Relaxed structures: RhGe

The outermost plane of Ge on both faces of a (100) film of RhGe was replaced by Si, As or Sb. The film has 12 atoms in its cell. They relaxed, at the in-plane lattice that an earlier step gave it.

A (100) film of RhGe, about 9 Å thick, relaxed in PBE (Quantum ESPRESSO):
12
Lattice="3.3455 0 0 0 6.4958 0 0 0 20.923" pbc="T T F"
Ge 2.509 2.785 6.674
Rh 0.836 1.221 7.618
Rh 2.509 5.087 7.609
Ge 0.836 3.7 8.707
Ge 2.509 0.416 9.347
Rh 0.836 1.942 10.445
Rh 2.509 4.554 10.478
Ge 0.836 6.079 11.576
Ge 2.509 2.796 12.216
Rh 0.836 1.409 13.314
Rh 2.509 5.275 13.305
Ge 0.836 3.711 14.249

A (100) film of RhGe, about 9 Å thick, with Si for the outermost Ge, relaxed in PBE (Quantum ESPRESSO):
12
Lattice="3.3455 0 0 0 6.4958 0 0 0 20.6021" pbc="T T F"
Si 2.509 2.794 6.688
Rh 0.836 1.314 7.416
Rh 2.509 5.048 7.421
Ge 0.836 3.712 8.563
Ge 2.509 0.411 9.165
Rh 0.836 1.936 10.28
Rh 2.509 4.56 10.322
Ge 0.836 6.085 11.437
Ge 2.509 2.784 12.04
Rh 0.836 1.447 13.182
Rh 2.509 5.182 13.186
Si 0.836 3.702 13.915

A (100) film of RhGe, about 9 Å thick, with As for the outermost Ge, relaxed in PBE (Quantum ESPRESSO):
12
Lattice="3.3455 0 0 0 6.4958 0 0 0 20.6021" pbc="T T F"
As 2.509 2.83 6.448
Rh 0.836 1.364 7.43
Rh 2.509 5.103 7.451
Ge 0.836 3.72 8.552
Ge 2.509 0.408 9.19
Rh 0.836 1.945 10.273
Rh 2.509 4.551 10.329
Ge 0.836 6.088 11.412
Ge 2.509 2.776 12.051
Rh 0.836 1.393 13.151
Rh 2.509 5.132 13.172
As 0.836 3.665 14.154

A (100) film of RhGe, about 9 Å thick, with Sb for the outermost Ge, relaxed in PBE (Quantum ESPRESSO):
12
Lattice="3.3455 0 0 0 6.4958 0 0 0 20.6021" pbc="T T F"
Sb 2.509 2.772 6.11
Rh 2.509 5.09 7.437
Rh 0.836 1.25 7.491
Ge 0.836 3.652 8.508
Ge 2.509 0.417 9.209
Rh 0.836 1.945 10.329
Rh 2.509 4.551 10.273
Ge 0.836 6.078 11.393
Ge 2.509 2.844 12.094
Rh 2.509 5.246 13.111
Rh 0.836 1.405 13.165
Sb 0.836 3.723 14.492
